Relaxed structures: C9Fe3O9Te2

Hydrostatic pressure was applied to C9Fe3O9Te2. The atoms and the lattice relaxed at each pressure.

C9Fe3O9Te2 (P-1), unstable to distortion according to a learned potential, relaxed in r2SCAN+rVV10:
{"group": "P-1", "cell": {"a": 6.853, "b": 9.169, "c": 12.905, "alpha": 95.26, "beta": 95.53, "gamma": 110.22}, "sites": [["C", "2i", 0.0842, 0.7764, 0.1237], ["C", "2i", 0.0982, 0.2706, 0.384], ["C", "2i", 0.1334, 0.1927, 0.7237], ["C", "2i", 0.2145, 0.7664, 0.3243], ["C", "2i", 0.2689, 0.08, 0.4484], ["C", "2i", 0.2956, 0.611, 0.808], ["C", "2i", 0.3584, 0.4415, 0.1495], ["C", "2i", 0.4292, 0.2112, 0.0328], ["C", "2i", 0.4985, 0.6386, 0.6093], ["Fe", "2i", 0.1263, 0.8878, 0.2462], ["Fe", "2i", 0.2824, 0.1904, 0.3439], ["Fe", "2i", 0.4334, 0.2769, 0.1638], ["O", "2i", 0.0194, 0.6776, 0.5862], ["O", "2i", 0.0491, 0.7036, 0.0423], ["O", "2i", 0.119, 0.5397, 0.7922], ["O", "2i", 0.264, 0.0159, 0.5213], ["O", "2i", 0.2691, 0.6865, 0.3734], ["O", "2i", 0.3016, 0.2536, 0.707], ["O", "2i", 0.3127, 0.5484, 0.1385], ["O", "2i", 0.3583, 0.528, 0.5743], ["O", "2i", 0.4251, 0.169, 0.9456], ["Te", "2i", 0.0523, 0.1098, 0.1677], ["Te", "2i", 0.4943, 0.9386, 0.7496]]}

C9Fe3O9Te2 (P-1), unstable to distortion according to a learned potential, relaxed in rVV10:
{"group": "P-1", "cell": {"a": 6.89, "b": 9.264, "c": 12.949, "alpha": 94.66, "beta": 95.21, "gamma": 110.39}, "sites": [["C", "2i", 0.0862, 0.7782, 0.1227], ["C", "2i", 0.0978, 0.2704, 0.386], ["C", "2i", 0.1385, 0.1957, 0.7224], ["C", "2i", 0.2112, 0.7616, 0.3255], ["C", "2i", 0.2719, 0.0791, 0.4517], ["C", "2i", 0.2903, 0.6122, 0.8129], ["C", "2i", 0.3625, 0.4427, 0.1438], ["C", "2i", 0.4278, 0.2059, 0.0294], ["C", "2i", 0.4947, 0.6379, 0.6089], ["Fe", "2i", 0.1241, 0.8851, 0.247], ["Fe", "2i", 0.2839, 0.1904, 0.3454], ["Fe", "2i", 0.436, 0.2769, 0.1606], ["O", "2i", 0.0204, 0.6782, 0.5841], ["O", "2i", 0.0549, 0.7092, 0.0403], ["O", "2i", 0.1125, 0.5425, 0.798], ["O", "2i", 0.2642, 0.6802, 0.3745], ["O", "2i", 0.2676, 0.0147, 0.5253], ["O", "2i", 0.3079, 0.256, 0.7051], ["O", "2i", 0.3191, 0.5502, 0.1312], ["O", "2i", 0.3546, 0.5273, 0.5746], ["O", "2i", 0.42, 0.1594, 0.9424], ["Te", "2i", 0.0506, 0.1105, 0.1684], ["Te", "2i", 0.4921, 0.9396, 0.7497]]}

C9Fe3O9Te2 (P-1), unstable to distortion according to a learned potential, relaxed in r2SCAN+rVV10+SOC:
{"group": "P-1", "cell": {"a": 6.854, "b": 9.172, "c": 12.899, "alpha": 95.24, "beta": 95.56, "gamma": 110.21}, "sites": [["C", "2i", 0.084, 0.7763, 0.1236], ["C", "2i", 0.0983, 0.2704, 0.3841], ["C", "2i", 0.1332, 0.1927, 0.7235], ["C", "2i", 0.2143, 0.7663, 0.3243], ["C", "2i", 0.2691, 0.0796, 0.4484], ["C", "2i", 0.296, 0.6112, 0.8081], ["C", "2i", 0.3582, 0.4414, 0.1497], ["C", "2i", 0.4287, 0.2115, 0.0325], ["C", "2i", 0.4985, 0.6389, 0.6093], ["Fe", "2i", 0.1262, 0.8876, 0.2462], ["Fe", "2i", 0.2824, 0.1902, 0.3439], ["Fe", "2i", 0.4331, 0.2768, 0.1637], ["O", "2i", 0.0192, 0.6779, 0.5861], ["O", "2i", 0.0488, 0.7034, 0.0422], ["O", "2i", 0.1194, 0.5399, 0.7923], ["O", "2i", 0.2642, 0.0155, 0.5214], ["O", "2i", 0.2688, 0.6864, 0.3735], ["O", "2i", 0.3013, 0.2536, 0.7066], ["O", "2i", 0.3125, 0.5484, 0.1389], ["O", "2i", 0.3584, 0.5283, 0.5742], ["O", "2i", 0.4244, 0.1698, 0.9452], ["Te", "2i", 0.052, 0.1097, 0.1676], ["Te", "2i", 0.4942, 0.9388, 0.7497]]}

C9Fe3O9Te2 (P-1), at 0.5 GPa, relaxed in r2SCAN+rVV10:
{"group": "P-1", "cell": {"a": 6.751, "b": 9.068, "c": 12.744, "alpha": 95.17, "beta": 95.32, "gamma": 110.24}, "sites": [["C", "2i", 0.0823, 0.7751, 0.1231], ["C", "2i", 0.0948, 0.2733, 0.3857], ["C", "2i", 0.1399, 0.1957, 0.7228], ["C", "2i", 0.2125, 0.7629, 0.3263], ["C", "2i", 0.2676, 0.0804, 0.4505], ["C", "2i", 0.2874, 0.6106, 0.8096], ["C", "2i", 0.3631, 0.4437, 0.1449], ["C", "2i", 0.4329, 0.2068, 0.0312], ["C", "2i", 0.4965, 0.6342, 0.6095], ["Fe", "2i", 0.1241, 0.8862, 0.2473], ["Fe", "2i", 0.2816, 0.1923, 0.3449], ["Fe", "2i", 0.4376, 0.2775, 0.1627], ["O", "2i", 0.0247, 0.6745, 0.5839], ["O", "2i", 0.0465, 0.7024, 0.0405], ["O", "2i", 0.1077, 0.5402, 0.794], ["O", "2i", 0.2617, 0.0147, 0.5241], ["O", "2i", 0.2673, 0.6817, 0.3758], ["O", "2i", 0.3112, 0.2584, 0.7069], ["O", "2i", 0.318, 0.5515, 0.131], ["O", "2i", 0.3546, 0.5217, 0.5753], ["O", "2i", 0.4279, 0.1607, 0.9435], ["Te", "2i", 0.0507, 0.1104, 0.1669], ["Te", "2i", 0.4912, 0.9388, 0.7477]]}

C9Fe3O9Te2 (P-1), at 0.5 GPa, relaxed in rVV10:
{"group": "P-1", "cell": {"a": 6.806, "b": 9.154, "c": 12.806, "alpha": 94.67, "beta": 95.09, "gamma": 110.39}, "sites": [["C", "2i", 0.0838, 0.7763, 0.1222], ["C", "2i", 0.0947, 0.2735, 0.3875], ["C", "2i", 0.1442, 0.1982, 0.7218], ["C", "2i", 0.2091, 0.7582, 0.3274], ["C", "2i", 0.2703, 0.0798, 0.4534], ["C", "2i", 0.2832, 0.6117, 0.814], ["C", "2i", 0.3669, 0.4456, 0.1404], ["C", "2i", 0.4303, 0.2023, 0.0283], ["C", "2i", 0.493, 0.6331, 0.6089], ["Fe", "2i", 0.122, 0.8836, 0.248], ["Fe", "2i", 0.2832, 0.1927, 0.3464], ["Fe", "2i", 0.4396, 0.2779, 0.1598], ["O", "2i", 0.0254, 0.6749, 0.5822], ["O", "2i", 0.0514, 0.707, 0.0387], ["O", "2i", 0.1027, 0.5432, 0.7992], ["O", "2i", 0.2622, 0.6756, 0.3768], ["O", "2i", 0.2649, 0.0136, 0.5274], ["O", "2i", 0.3164, 0.2597, 0.7055], ["O", "2i", 0.3241, 0.5541, 0.1255], ["O", "2i", 0.3511, 0.5208, 0.5754], ["O", "2i", 0.4213, 0.1522, 0.9409], ["Te", "2i", 0.0492, 0.1113, 0.1677], ["Te", "2i", 0.4898, 0.9398, 0.7478]]}

C9Fe3O9Te2 (P-1), at 0.5 GPa, relaxed in r2SCAN+rVV10+SOC:
{"group": "P-1", "cell": {"a": 6.753, "b": 9.066, "c": 12.743, "alpha": 95.2, "beta": 95.38, "gamma": 110.19}, "sites": [["C", "2i", 0.0823, 0.775, 0.1231], ["C", "2i", 0.0946, 0.2734, 0.3857], ["C", "2i", 0.1395, 0.1953, 0.7229], ["C", "2i", 0.2125, 0.763, 0.3263], ["C", "2i", 0.2677, 0.0806, 0.4505], ["C", "2i", 0.2878, 0.6107, 0.8095], ["C", "2i", 0.3631, 0.4439, 0.1451], ["C", "2i", 0.4325, 0.2065, 0.0312], ["C", "2i", 0.4966, 0.634, 0.6095], ["Fe", "2i", 0.1243, 0.8863, 0.2473], ["Fe", "2i", 0.2816, 0.1926, 0.3449], ["Fe", "2i", 0.4374, 0.2775, 0.1627], ["O", "2i", 0.025, 0.6746, 0.5839], ["O", "2i", 0.0461, 0.702, 0.0405], ["O", "2i", 0.1082, 0.5402, 0.7939], ["O", "2i", 0.262, 0.0149, 0.524], ["O", "2i", 0.2671, 0.6817, 0.3759], ["O", "2i", 0.3107, 0.2578, 0.7071], ["O", "2i", 0.3182, 0.5519, 0.1314], ["O", "2i", 0.3547, 0.5216, 0.5752], ["O", "2i", 0.4274, 0.1602, 0.9435], ["Te", "2i", 0.0506, 0.1105, 0.1668], ["Te", "2i", 0.4911, 0.9388, 0.7476]]}

C9Fe3O9Te2 (P-1), at 1 GPa, relaxed in r2SCAN+rVV10:
{"group": "P-1", "cell": {"a": 6.638, "b": 9.018, "c": 12.657, "alpha": 94.84, "beta": 95.12, "gamma": 110.9}, "sites": [["C", "2i", 0.083, 0.7773, 0.1252], ["C", "2i", 0.0909, 0.2786, 0.3849], ["C", "2i", 0.1538, 0.1965, 0.7254], ["C", "2i", 0.2049, 0.7644, 0.3315], ["C", "2i", 0.2667, 0.0875, 0.4525], ["C", "2i", 0.2718, 0.6087, 0.8123], ["C", "2i", 0.3759, 0.4435, 0.1307], ["C", "2i", 0.4439, 0.1941, 0.0325], ["C", "2i", 0.493, 0.624, 0.612], ["Fe", "2i", 0.1194, 0.8877, 0.2496], ["Fe", "2i", 0.2818, 0.1985, 0.345], ["Fe", "2i", 0.447, 0.2787, 0.1607], ["O", "2i", 0.0311, 0.6697, 0.5851], ["O", "2i", 0.0491, 0.7051, 0.042], ["O", "2i", 0.0876, 0.5392, 0.7976], ["O", "2i", 0.2591, 0.6835, 0.3826], ["O", "2i", 0.2597, 0.0212, 0.5269], ["O", "2i", 0.3322, 0.2608, 0.7142], ["O", "2i", 0.3339, 0.5495, 0.1068], ["O", "2i", 0.3491, 0.5087, 0.5787], ["O", "2i", 0.4394, 0.1375, 0.947], ["Te", "2i", 0.0509, 0.1128, 0.1657], ["Te", "2i", 0.487, 0.9352, 0.7428]]}

C9Fe3O9Te2 (P-1), at 1 GPa, relaxed in rVV10:
{"group": "P-1", "cell": {"a": 6.685, "b": 9.114, "c": 12.742, "alpha": 94.35, "beta": 95.12, "gamma": 111.2}, "sites": [["C", "2i", 0.0829, 0.7777, 0.1244], ["C", "2i", 0.0908, 0.2785, 0.3857], ["C", "2i", 0.1605, 0.1991, 0.7253], ["C", "2i", 0.1999, 0.7607, 0.333], ["C", "2i", 0.2668, 0.6091, 0.8159], ["C", "2i", 0.2703, 0.0877, 0.4552], ["C", "2i", 0.3785, 0.4447, 0.1269], ["C", "2i", 0.4412, 0.1916, 0.0301], ["C", "2i", 0.4886, 0.6223, 0.6116], ["Fe", "2i", 0.1155, 0.8851, 0.25], ["Fe", "2i", 0.2836, 0.199, 0.3462], ["Fe", "2i", 0.449, 0.2793, 0.1583], ["O", "2i", 0.0322, 0.6705, 0.5849], ["O", "2i", 0.0529, 0.7085, 0.0406], ["O", "2i", 0.0814, 0.541, 0.8019], ["O", "2i", 0.2529, 0.6793, 0.3846], ["O", "2i", 0.2637, 0.0213, 0.53], ["O", "2i", 0.337, 0.5505, 0.102], ["O", "2i", 0.3403, 0.2623, 0.714], ["O", "2i", 0.3446, 0.5067, 0.5789], ["O", "2i", 0.4329, 0.1327, 0.9449], ["Te", "2i", 0.0484, 0.1133, 0.1659], ["Te", "2i", 0.486, 0.9362, 0.7429]]}

C9Fe3O9Te2 (P-1), at 1 GPa, relaxed in r2SCAN+rVV10+SOC:
{"group": "P-1", "cell": {"a": 6.638, "b": 9.018, "c": 12.657, "alpha": 94.84, "beta": 95.14, "gamma": 110.88}, "sites": [["C", "2i", 0.0838, 0.7776, 0.1252], ["C", "2i", 0.091, 0.2788, 0.3848], ["C", "2i", 0.1535, 0.1964, 0.7256], ["C", "2i", 0.2051, 0.7646, 0.3316], ["C", "2i", 0.267, 0.0879, 0.4526], ["C", "2i", 0.2717, 0.6087, 0.8126], ["C", "2i", 0.3763, 0.4433, 0.1302], ["C", "2i", 0.4438, 0.1937, 0.0324], ["C", "2i", 0.4929, 0.6237, 0.6121], ["Fe", "2i", 0.1198, 0.8879, 0.2497], ["Fe", "2i", 0.2819, 0.1988, 0.345], ["Fe", "2i", 0.4472, 0.2787, 0.1605], ["O", "2i", 0.0311, 0.6695, 0.5852], ["O", "2i", 0.0501, 0.7054, 0.0421], ["O", "2i", 0.0876, 0.539, 0.798], ["O", "2i", 0.2591, 0.6836, 0.3827], ["O", "2i", 0.2599, 0.0217, 0.527], ["O", "2i", 0.332, 0.2608, 0.7148], ["O", "2i", 0.3346, 0.5493, 0.1058], ["O", "2i", 0.3492, 0.5084, 0.5789], ["O", "2i", 0.439, 0.1369, 0.9469], ["Te", "2i", 0.051, 0.113, 0.1656], ["Te", "2i", 0.4865, 0.935, 0.7425]]}

C9Fe3O9Te2 (P-1), at 1.5 GPa, relaxed in r2SCAN+rVV10:
{"group": "P-1", "cell": {"a": 6.561, "b": 8.986, "c": 12.569, "alpha": 94.73, "beta": 95.1, "gamma": 111.31}, "sites": [["C", "2i", 0.0838, 0.7776, 0.1259], ["C", "2i", 0.0891, 0.2817, 0.3843], ["C", "2i", 0.163, 0.1978, 0.7273], ["C", "2i", 0.2005, 0.7654, 0.3348], ["C", "2i", 0.2625, 0.6075, 0.8139], ["C", "2i", 0.2669, 0.0915, 0.4539], ["C", "2i", 0.3818, 0.4428, 0.1239], ["C", "2i", 0.448, 0.1905, 0.032], ["C", "2i", 0.4901, 0.6181, 0.6134], ["Fe", "2i", 0.1161, 0.8881, 0.2507], ["Fe", "2i", 0.2822, 0.2018, 0.345], ["Fe", "2i", 0.4519, 0.2795, 0.1595], ["O", "2i", 0.0342, 0.6662, 0.586], ["O", "2i", 0.0525, 0.7055, 0.0423], ["O", "2i", 0.0752, 0.5385, 0.7999], ["O", "2i", 0.2551, 0.6852, 0.3872], ["O", "2i", 0.2592, 0.0251, 0.529], ["O", "2i", 0.3405, 0.5469, 0.0946], ["O", "2i", 0.3451, 0.5008, 0.5806], ["O", "2i", 0.3456, 0.2631, 0.7191], ["O", "2i", 0.4427, 0.1314, 0.9465], ["Te", "2i", 0.0499, 0.1133, 0.1644], ["Te", "2i", 0.4845, 0.9335, 0.7407]]}

C9Fe3O9Te2 (P-1), at 1.5 GPa, relaxed in rVV10:
{"group": "P-1", "cell": {"a": 6.62, "b": 9.06, "c": 12.66, "alpha": 81.87, "beta": 84.84, "gamma": 68.65}, "sites": [["C", "2i", 0.0331, 0.7994, 0.7261], ["C", "2i", 0.0629, 0.5548, 0.1237], ["C", "2i", 0.1317, 0.3819, 0.6122], ["C", "2i", 0.1801, 0.0895, 0.5439], ["C", "2i", 0.1915, 0.7195, 0.3855], ["C", "2i", 0.2553, 0.1897, 0.9701], ["C", "2i", 0.3049, 0.7764, 0.8755], ["C", "2i", 0.3484, 0.392, 0.8161], ["C", "2i", 0.4365, 0.7604, 0.6648], ["Fe", "2i", 0.0826, 0.2009, 0.6537], ["Fe", "2i", 0.1725, 0.2801, 0.842], ["Fe", "2i", 0.2281, 0.8845, 0.7494], ["O", "2i", 0.086, 0.2643, 0.2837], ["O", "2i", 0.1596, 0.4992, 0.5798], ["O", "2i", 0.2098, 0.4498, 0.0961], ["O", "2i", 0.2396, 0.0225, 0.4687], ["O", "2i", 0.3078, 0.129, 0.0554], ["O", "2i", 0.345, 0.7069, 0.9598], ["O", "2i", 0.3669, 0.6684, 0.4147], ["O", "2i", 0.4289, 0.3205, 0.3878], ["O", "2i", 0.469, 0.4593, 0.8023], ["Te", "2i", 0.066, 0.8869, 0.1646], ["Te", "2i", 0.4513, 0.0644, 0.7414]]}

C9Fe3O9Te2 (P-1), at 1.5 GPa, relaxed in r2SCAN+rVV10+SOC:
{"group": "P-1", "cell": {"a": 6.561, "b": 8.986, "c": 12.569, "alpha": 94.73, "beta": 95.12, "gamma": 111.29}, "sites": [["C", "2i", 0.0836, 0.7775, 0.1259], ["C", "2i", 0.0891, 0.2818, 0.3843], ["C", "2i", 0.1629, 0.1977, 0.7273], ["C", "2i", 0.2005, 0.7654, 0.3348], ["C", "2i", 0.2625, 0.6076, 0.8139], ["C", "2i", 0.2668, 0.0915, 0.4538], ["C", "2i", 0.3819, 0.4428, 0.1239], ["C", "2i", 0.448, 0.1903, 0.0319], ["C", "2i", 0.4901, 0.618, 0.6134], ["Fe", "2i", 0.116, 0.8881, 0.2507], ["Fe", "2i", 0.2822, 0.2019, 0.345], ["Fe", "2i", 0.452, 0.2794, 0.1595], ["O", "2i", 0.0342, 0.6663, 0.586], ["O", "2i", 0.0521, 0.7053, 0.0423], ["O", "2i", 0.0752, 0.5385, 0.7999], ["O", "2i", 0.255, 0.6852, 0.3873], ["O", "2i", 0.2591, 0.0251, 0.5289], ["O", "2i", 0.3407, 0.547, 0.0946], ["O", "2i", 0.3452, 0.5007, 0.5806], ["O", "2i", 0.3456, 0.263, 0.7191], ["O", "2i", 0.4427, 0.1313, 0.9465], ["Te", "2i", 0.0498, 0.1133, 0.1643], ["Te", "2i", 0.4843, 0.9336, 0.7406]]}
